Relaxed structures: Ti2Nb4N3

In Ti2Nb4N3, every Nb atom was replaced by Zr or Ta. Each began in the structure of Ti2Nb4N3, and the atoms and the lattice relaxed within its symmetry.

Ti2Nb4N3 (Cm), relaxed in PBEsol (our DFT code):
{"group": "Cm", "cell": {"a": 5.237, "b": 9.025, "c": 4.858, "beta": 91.0}, "sites": [["N", "2a", 0.0045, 0, 0.0093], ["N", "4b", 0.4969, 0.1672, 0.4915], ["Nb", "2a", 0.1647, 0.5, 0.2464], ["Nb", "2a", 0.3361, 0, 0.7568], ["Nb", "4b", 0.3354, 0.332, 0.7497], ["Ti", "4b", 0.1651, 0.1681, 0.2526]]}

Ti2Nb4N3 (Cm), relaxed in mBEEF (VASP):
{"group": "Cm", "cell": {"a": 5.249, "b": 9.041, "c": 4.862, "beta": 90.91}, "sites": [["N", "2a", 0.0036, 0, 0.0084], ["N", "4b", 0.497, 0.167, 0.4914], ["Nb", "2a", 0.1643, 0.5, 0.2461], ["Nb", "2a", 0.3364, 0, 0.7582], ["Nb", "4b", 0.3348, 0.3317, 0.7499], ["Ti", "4b", 0.1661, 0.1679, 0.2523]]}

Ti2Zr4N3 (Cm), relaxed in PBEsol (our DFT code):
{"group": "Cm", "cell": {"a": 5.437, "b": 9.448, "c": 5.032, "beta": 92.5}, "sites": [["N", "2a", 0.485, 0.5, 0.981], ["N", "4b", 0.0068, 0.3307, 0.518], ["Ti", "4b", 0.3372, 0.3304, 0.7387], ["Zr", "2a", 0.1722, 0.5, 0.2542], ["Zr", "2a", 0.3278, 0, 0.7493], ["Zr", "4b", 0.1635, 0.168, 0.251]]}

Ti2Ta4N3 (Cm), relaxed in PBEsol (our DFT code):
{"group": "Cm", "cell": {"a": 5.234, "b": 9.008, "c": 4.842, "beta": 90.75}, "sites": [["N", "2a", 0.0028, 0, 0.0084], ["N", "4b", 0.4972, 0.1662, 0.493], ["Ta", "2a", 0.1648, 0.5, 0.2449], ["Ta", "2a", 0.3354, 0, 0.7601], ["Ta", "4b", 0.3354, 0.3318, 0.7498], ["Ti", "4b", 0.166, 0.1683, 0.2506]]}

Ti2Ta4N3 (Cm), relaxed in mBEEF (VASP):
{"group": "Cm", "cell": {"a": 5.233, "b": 9.004, "c": 4.831, "beta": 90.63}, "sites": [["N", "2a", 0.0016, 0, 0.0071], ["N", "4b", 0.4975, 0.166, 0.4937], ["Ta", "2a", 0.1642, 0.5, 0.2444], ["Ta", "2a", 0.3362, 0, 0.7619], ["Ta", "4b", 0.3349, 0.3317, 0.7502], ["Ti", "4b", 0.1667, 0.168, 0.2494]]}

Ti2Zr4N3 (Cm), held on the lattice of Ti2Nb4N3, relaxed in r2SCAN (our DFT code):
{"group": "Cm", "cell": {"a": 5.28, "b": 9.081, "c": 4.887, "beta": 91.06}, "sites": [["N", "2a", 0.017, 0, 0.0217], ["N", "4b", 0.4935, 0.1709, 0.4799], ["Ti", "4b", 0.1642, 0.1685, 0.2578], ["Zr", "2a", 0.1692, 0.5, 0.2467], ["Zr", "2a", 0.3293, 0, 0.7477], ["Zr", "4b", 0.3346, 0.3324, 0.7542]]}

Ti2Zr4N3 (Cm), held on the lattice of Ti2Nb4N3, relaxed in PBEsol (our DFT code):
{"group": "Cm", "cell": {"a": 5.237, "b": 9.026, "c": 4.857, "beta": 90.99}, "sites": [["N", "2a", 0.0158, 0, 0.0217], ["N", "4b", 0.4943, 0.1716, 0.4806], ["Ti", "4b", 0.1653, 0.1678, 0.2574], ["Zr", "2a", 0.1671, 0.5, 0.2469], ["Zr", "2a", 0.33, 0, 0.7471], ["Zr", "4b", 0.334, 0.3325, 0.7541]]}
